Relaxed structures: CrNbN2

A uniaxial stress strained CrNbN2 along [001]. Positive strain is tensile. The atoms and the rest of the lattice relaxed, so that the only stress is the imposed one.

CrNbN2 (P4/mmm), -0.8% uniaxial strain along [001], spin-polarized, relaxed in PBEsol (Quantum ESPRESSO):
{"group": "P4/mmm", "cell": {"a": 3.03, "c": 4.185}, "sites": [["Cr", "1c", 0.5, 0.5, 0], ["N", "1a", 0, 0, 0], ["N", "1d", 0.5, 0.5, 0.5], ["Nb", "1b", 0, 0, 0.5]]}

CrNbN2 (P4/mmm), +0.8% uniaxial strain along [001], spin-polarized, relaxed in PBEsol (Quantum ESPRESSO):
{"group": "P4/mmm", "cell": {"a": 3.023, "c": 4.253}, "sites": [["Cr", "1c", 0.5, 0.5, 0], ["N", "1a", 0, 0, 0], ["N", "1d", 0.5, 0.5, 0.5], ["Nb", "1b", 0, 0, 0.5]]}

CrNbN2 (P4/mmm), +1.6% uniaxial strain along [001], spin-polarized, relaxed in PBEsol (Quantum ESPRESSO):
{"group": "P4/mmm", "cell": {"a": 3.02, "c": 4.287}, "sites": [["Cr", "1c", 0.5, 0.5, 0], ["N", "1a", 0, 0, 0], ["N", "1d", 0.5, 0.5, 0.5], ["Nb", "1b", 0, 0, 0.5]]}

CrNbN2 (P4/mmm), +1.6% uniaxial strain along [001], other dimensions held, spin-polarized, relaxed in PBEsol (Quantum ESPRESSO):
{"group": "P4/mmm", "cell": {"a": 3.027, "c": 4.287}, "sites": [["Cr", "1c", 0.5, 0.5, 0], ["N", "1a", 0, 0, 0], ["N", "1d", 0.5, 0.5, 0.5], ["Nb", "1b", 0, 0, 0.5]]}
